Relaxed structures: NiCu2Sn4

Films of NiCu2Sn4 with (001) faces were cut to different thicknesses. Each has the bulk's composition, and bare surfaces. Indices refer to the conventional cell of the ordered crystal (C2/m). The in-plane lattice was held at the bulk's, and all atoms relaxed.

NiCu2Sn4 (C2/m), relaxed in r2SCAN+rVV10:
{"group": "C2/m", "cell": {"a": 12.308, "b": 4.124, "c": 5.338, "beta": 105.35}, "sites": [["Cu", "4i", 0.2152, 0, 0.3481], ["Ni", "2a", 0, 0, 0], ["Sn", "4i", 0.0615, 0.5, 0.3006], ["Sn", "4i", 0.1711, 0, 0.8221]]}

The (001) surface of NiCu2Sn4 (C2/m), 5.1 Å film, relaxed in r2SCAN:
7
Lattice="6.5237 0.0011 0 -1.316 3.9281 0 0 0 16.568" pbc="T T F"
Sn 1.158 2.572 6.798
Cu 3.478 1.165 6.927
Sn 4.415 3.664 7.048
Ni 1.379 0.462 8.284
Sn 3.551 1.19 9.52
Cu 4.488 3.688 9.641
Sn 0.284 2.28 9.77

The (001) surface of NiCu2Sn4 (C2/m), 5.1 Å film, relaxed in PBEsol:
7
Lattice="6.4785 -0.0001 0 -1.3076 3.903 0 0 0 16.568" pbc="T T F"
Sn 1.155 2.557 6.797
Cu 3.455 1.158 6.93
Sn 4.387 3.64 7.042
Ni 1.369 0.459 8.284
Sn 3.523 1.18 9.526
Cu 4.454 3.663 9.638
Sn 0.276 2.263 9.771

The (001) surface of NiCu2Sn4 (C2/m), 5.1 Å film, relaxed in r2SCAN+rVV10:
7
Lattice="6.4899 -0.0005 0 -1.3101 3.9106 0 0 0 16.568" pbc="T T F"
Sn 1.137 2.556 6.793
Cu 3.456 1.158 6.928
Sn 4.39 3.645 7.049
Ni 1.372 0.46 8.284
Sn 3.533 1.184 9.519
Cu 4.467 3.671 9.64
Sn 0.296 2.274 9.775

The (001) surface of NiCu2Sn4 (C2/m), 10.3 Å film, relaxed in r2SCAN:
14
Lattice="6.5237 0.0011 0 -1.316 3.9281 0 0 0 21.7125" pbc="T T F"
Sn 1.071 2.543 6.64
Cu 3.409 1.142 6.799
Sn 4.333 3.636 7.229
Ni 1.379 0.462 8.266
Sn 3.621 1.213 9.326
Sn 0.426 2.327 9.767
Cu 4.542 3.706 9.971
Cu 4.802 1.609 11.742
Sn 2.395 2.987 11.945
Sn 0.515 0.173 12.387
Ni 2.757 0.924 13.446
Sn 5.012 1.679 14.483
Cu 0.728 0.244 14.913
Sn 1.75 2.771 15.072

The (001) surface of NiCu2Sn4 (C2/m), 10.3 Å film, relaxed in PBEsol:
14
Lattice="6.4785 -0.0001 0 -1.3076 3.903 0 0 0 21.7125" pbc="T T F"
Sn 1.041 2.519 6.665
Cu 3.362 1.126 6.814
Sn 4.281 3.605 7.237
Ni 1.343 0.45 8.28
Sn 3.565 1.194 9.346
Sn 0.395 2.303 9.781
Cu 4.485 3.673 9.979
Cu 4.793 1.606 11.733
Sn 2.406 2.976 11.932
Sn 0.542 0.182 12.367
Ni 2.765 0.926 13.433
Sn 4.998 1.674 14.476
Cu 0.746 0.25 14.898
Sn 1.759 2.76 15.048

The (001) surface of NiCu2Sn4 (C2/m), 10.3 Å film, relaxed in r2SCAN+rVV10:
14
Lattice="6.4899 -0.0005 0 -1.3101 3.9106 0 0 0 21.7125" pbc="T T F"
Sn 1.04 2.523 6.656
Cu 3.376 1.131 6.808
Sn 4.299 3.615 7.238
Ni 1.361 0.456 8.284
Sn 3.594 1.204 9.331
Sn 0.415 2.314 9.78
Cu 4.51 3.686 9.978
Cu 4.785 1.603 11.735
Sn 2.39 2.975 11.932
Sn 0.521 0.175 12.382
Ni 2.754 0.923 13.428
Sn 4.996 1.674 14.474
Cu 0.739 0.247 14.905
Sn 1.765 2.766 15.057

The (001) surface of NiCu2Sn4 (C2/m), 15.4 Å film, relaxed in r2SCAN:
21
Lattice="6.5237 0.0011 0 -1.316 3.9281 0 0 0 26.857" pbc="T T F"
Sn 1.11 2.556 6.683
Cu 3.429 1.149 6.795
Sn 4.348 3.641 7.237
Ni 1.383 0.463 8.257
Sn 3.617 1.212 9.307
Sn 0.403 2.319 9.752
Cu 4.56 3.712 10.014
Cu 4.824 1.616 11.674
Sn 2.396 2.987 11.851
Sn 0.506 0.169 12.49
Ni 2.758 0.924 13.428
Sn 5.01 1.678 14.367
Sn 1.804 2.789 15.006
Cu 0.691 0.232 15.183
Cu -0.36 2.064 16.843
Sn 3.797 3.456 17.105
Sn 1.899 0.636 17.55
Ni 4.133 1.385 18.6
Sn -0.148 2.135 19.62
Cu 2.087 0.699 20.062
Sn 3.09 3.22 20.174

The (001) surface of NiCu2Sn4 (C2/m), 15.4 Å film, relaxed in PBEsol:
21
Lattice="6.4785 -0.0001 0 -1.3076 3.903 0 0 0 26.857" pbc="T T F"
Sn 1.049 2.522 6.715
Cu 3.351 1.123 6.814
Sn 4.27 3.601 7.248
Ni 1.319 0.442 8.285
Sn 3.538 1.185 9.332
Sn 0.349 2.288 9.783
Cu 4.48 3.671 10.022
Cu 4.776 1.6 11.687
Sn 2.371 2.965 11.859
Sn 0.504 0.169 12.477
Ni 2.739 0.917 13.428
Sn 4.973 1.666 14.38
Sn 1.799 2.773 14.998
Cu 0.701 0.235 15.17
Cu -0.311 2.066 16.835
Sn 3.82 3.45 17.074
Sn 1.939 0.65 17.525
Ni 4.158 1.393 18.572
Sn -0.101 2.137 19.609
Cu 2.126 0.712 20.043
Sn 3.121 3.216 20.142

The (001) surface of NiCu2Sn4 (C2/m), 15.4 Å film, relaxed in r2SCAN+rVV10:
21
Lattice="6.4899 -0.0005 0 -1.3101 3.9106 0 0 0 26.857" pbc="T T F"
Sn 1.072 2.534 6.706
Cu 3.392 1.136 6.815
Sn 4.312 3.619 7.256
Ni 1.362 0.456 8.287
Sn 3.588 1.202 9.323
Sn 0.392 2.306 9.777
Cu 4.524 3.69 10.026
Cu 4.796 1.607 11.682
Sn 2.382 2.973 11.857
Sn 0.502 0.168 12.49
Ni 2.743 0.919 13.428
Sn 4.985 1.67 14.367
Sn 1.795 2.776 15
Cu 0.69 0.231 15.175
Cu -0.347 2.058 16.831
Sn 3.784 3.443 17.08
Sn 1.899 0.636 17.534
Ni 4.125 1.382 18.57
Sn -0.135 2.13 19.601
Cu 2.095 0.702 20.042
Sn 3.105 3.215 20.151
